Magnetic moments of Mn4Pt3Si (C2)

The starting structure is that of Li4Pt3Si (R32), with Li replaced by Mn.

VASP relaxed the atoms and the lattice in PBE, with PBE PAW potentials (Si, Mn_pv, Pt), a 520 eV cutoff, Gaussian smearing of 0.1 eV and 5×5×5 k-points along the computed cell's own vectors. The spins are collinear and spin–orbit coupling is left out, so no moment has an orbital part. An atom's moment is the part within a sphere round it, so the atoms' moments needn't add up to the cell's. In a test, such moments on V to Ni lay typically 0.2 to 0.4 μB from measured ordered moments. In a test, a search of spin orders like the one below ended with antiparallel spins for three in four known antiferromagnets, and with parallel ones for seven in eight ferromagnets.

Computing times, on virtual CPUs of a shared Intel Xeon server
Method | k-points | Work | Runs | Total CPU time
PBE (VASP) | 5×5×5 | 1 cell of 16 atoms, relaxed | 13 | 9.5 h
A total includes any relaxation, mostly from another method's geometry, and further runs for band edges, spin states, other properties or references, whose cells and meshes can differ.

The PBE formation energy is against the pure elements, each relaxed by the same method, and has no fitted corrections. In a test on known compounds, such values lay typically 0.05 eV per atom from measured enthalpies, and over 0.18 in one case of ten. It doesn't show whether the crystal is stable against other compounds.

The crystal is monoclinic, C2 (No. 5), with a = 11.586 Å, b = 7.019 Å, c = 6.883 Å, β = 122.3°. These and the sites are of the conventional cell, and the computed one has 16 atoms.

Element | Site | Position | Spin moment in PBE (μB)
Si | 4c | 0.3924, 0.5011, 0.1010 | 0.00
Mn | 4c | 0.2128, 1/2, 0.2687 | 3.56
Mn | 4c | 0.1670, 0.3803, 0.6160 | 3.69
Mn | 4c | 0.0463, 0.3898, 0.8421 | −3.50
Mn | 4c | 0.3941, 0.2478, 0.5573 | −3.64
Pt | 4c | 0.3079, 0.1944, 0.1183 | −0.04
Pt | 2b | 0, 0.0950, 1/2 | 0.08
Pt | 4c | 0.1339, 0.1203, 0.2698 | 0.02
Pt | 2a | 0, 0.7375, 0 | −0.04

Property | Method and value
Net spin moment of the 16-atom cell | PBE gives 0.26 μB
Formation energy | PBE gives −0.322 eV/atom
Volume | PBE gives 14.78 Å³ per atom

In PBE the state given has antiparallel spins that don't cancel, and no gap or one of under 0.1 eV. Its spins started with sizes of 4 μB on Mn. The crystal was first relaxed from a start with parallel spins, and two other patterns of signs were then tried at that geometry. The lower lay 142 meV per atom of Mn below the first state, so it was relaxed in its turn and is the one given. The first had parallel spins, with a net moment of 31.95 μB for this cell. An order that wasn't tried may lie lower. The relaxation kept the symmetry of the atoms and their starting spins. Any distortions of under 0.02 Å were then averaged out. The crystal started in the space group R32 and ended in C2. That change may belong to this one state at 0 K, and need not be seen in a sample.